Relaxed structures: Mn3Si

In Mn3Si, every Mn atom was replaced by Ti, Ni or Re. Each began in the structure of Mn3Si, and the atoms and the lattice relaxed within its symmetry.

Mn3Si (Fm-3m), spin-polarized, relaxed in LDA (our DFT code):
{"group": "Fm-3m", "cell": {"a": 5.493}, "sites": [["Mn", "4a", 0, 0, 0], ["Mn", "8c", 0.25, 0.25, 0.25], ["Si", "4b", 0, 0, 0.5]]}

Mn3Si (Fm-3m), spin-polarized, relaxed in HISS (our DFT code) (doubtful):
{"group": "Fm-3m", "cell": {"a": 6.294}, "sites": [["Mn", "4a", 0, 0, 0], ["Mn", "8c", 0.25, 0.25, 0.25], ["Si", "4b", 0, 0, 0.5]]}

Ti3Si (Fm-3m), spin-polarized, relaxed in PBEsol (Quantum ESPRESSO):
{"group": "Fm-3m", "cell": {"a": 6.215}, "sites": [["Si", "4b", 0, 0, 0.5], ["Ti", "4a", 0, 0, 0], ["Ti", "8c", 0.25, 0.25, 0.25]]}

Ti3Si (Fm-3m), spin-polarized, relaxed in LDA (our DFT code):
{"group": "Fm-3m", "cell": {"a": 6.148}, "sites": [["Si", "4b", 0, 0, 0.5], ["Ti", "4a", 0, 0, 0], ["Ti", "8c", 0.25, 0.25, 0.25]]}

Ti3Si (Fm-3m), spin-polarized, relaxed in HSE06 (our DFT code):
{"group": "Fm-3m", "cell": {"a": 6.27}, "sites": [["Si", "4b", 0, 0, 0.5], ["Ti", "4a", 0, 0, 0], ["Ti", "8c", 0.25, 0.25, 0.25]]}

Ti3Si (Fm-3m), spin-polarized, relaxed in HISS (our DFT code):
{"group": "Fm-3m", "cell": {"a": 6.26}, "sites": [["Si", "4b", 0, 0, 0.5], ["Ti", "4a", 0, 0, 0], ["Ti", "8c", 0.25, 0.25, 0.25]]}

Ni3Si (Fm-3m), unstable to distortion according to a learned potential, relaxed in PBEsol (Quantum ESPRESSO):
{"group": "Fm-3m", "cell": {"a": 5.509}, "sites": [["Ni", "4a", 0, 0, 0], ["Ni", "8c", 0.25, 0.25, 0.25], ["Si", "4b", 0, 0, 0.5]]}

Ni3Si (Fm-3m), unstable to distortion according to a learned potential, relaxed in LDA (our DFT code):
{"group": "Fm-3m", "cell": {"a": 5.456}, "sites": [["Ni", "4a", 0, 0, 0], ["Ni", "8c", 0.25, 0.25, 0.25], ["Si", "4b", 0, 0, 0.5]]}

Ni3Si (Fm-3m), unstable to distortion according to a learned potential, relaxed in HSE06 (our DFT code):
{"group": "Fm-3m", "cell": {"a": 5.512}, "sites": [["Ni", "4a", 0, 0, 0], ["Ni", "8c", 0.25, 0.25, 0.25], ["Si", "4b", 0, 0, 0.5]]}

Ni3Si (Fm-3m), unstable to distortion according to a learned potential, relaxed in HISS (our DFT code):
{"group": "Fm-3m", "cell": {"a": 5.481}, "sites": [["Ni", "4a", 0, 0, 0], ["Ni", "8c", 0.25, 0.25, 0.25], ["Si", "4b", 0, 0, 0.5]]}

Re3Si (Fm-3m), unstable to distortion according to a learned potential, relaxed in LDA (our DFT code):
{"group": "Fm-3m", "cell": {"a": 6.034}, "sites": [["Re", "4a", 0, 0, 0], ["Re", "8c", 0.25, 0.25, 0.25], ["Si", "4b", 0, 0, 0.5]]}

Re3Si (Fm-3m), unstable to distortion according to a learned potential, relaxed in HSE06 (our DFT code):
{"group": "Fm-3m", "cell": {"a": 6.057}, "sites": [["Re", "4a", 0, 0, 0], ["Re", "8c", 0.25, 0.25, 0.25], ["Si", "4b", 0, 0, 0.5]]}

Re3Si (Fm-3m), unstable to distortion according to a learned potential, relaxed in HISS (our DFT code):
{"group": "Fm-3m", "cell": {"a": 6.034}, "sites": [["Re", "4a", 0, 0, 0], ["Re", "8c", 0.25, 0.25, 0.25], ["Si", "4b", 0, 0, 0.5]]}

Ni3Si (Fm-3m), held on the lattice of Mn3Si, spin-polarized, relaxed in PBEsol (Quantum ESPRESSO):
{"group": "Fm-3m", "cell": {"a": 5.564}, "sites": [["Ni", "4a", 0, 0, 0], ["Ni", "8c", 0.25, 0.25, 0.25], ["Si", "4b", 0, 0, 0.5]]}

Ni3Si (Fm-3m), held on the lattice of Mn3Si, spin-polarized, relaxed in LDA (our DFT code):
{"group": "Fm-3m", "cell": {"a": 5.493}, "sites": [["Ni", "4a", 0, 0, 0], ["Ni", "8c", 0.25, 0.25, 0.25], ["Si", "4b", 0, 0, 0.5]]}

Ni3Si (Fm-3m), held on the lattice of Mn3Si, spin-polarized, relaxed in r2SCAN (our DFT code):
{"group": "Fm-3m", "cell": {"a": 5.57}, "sites": [["Ni", "4a", 0, 0, 0], ["Ni", "8c", 0.25, 0.25, 0.25], ["Si", "4b", 0, 0, 0.5]]}

Ni3Si (Fm-3m), held on the lattice of Mn3Si, spin-polarized, relaxed in HSE06 (our DFT code):
{"group": "Fm-3m", "cell": {"a": 5.572}, "sites": [["Ni", "4a", 0, 0, 0], ["Ni", "8c", 0.25, 0.25, 0.25], ["Si", "4b", 0, 0, 0.5]]}

Ni3Si (Fm-3m), held on the lattice of Mn3Si, spin-polarized, relaxed in HISS (our DFT code) (doubtful):
{"group": "Fm-3m", "cell": {"a": 6.294}, "sites": [["Ni", "4a", 0, 0, 0], ["Ni", "8c", 0.25, 0.25, 0.25], ["Si", "4b", 0, 0, 0.5]]}
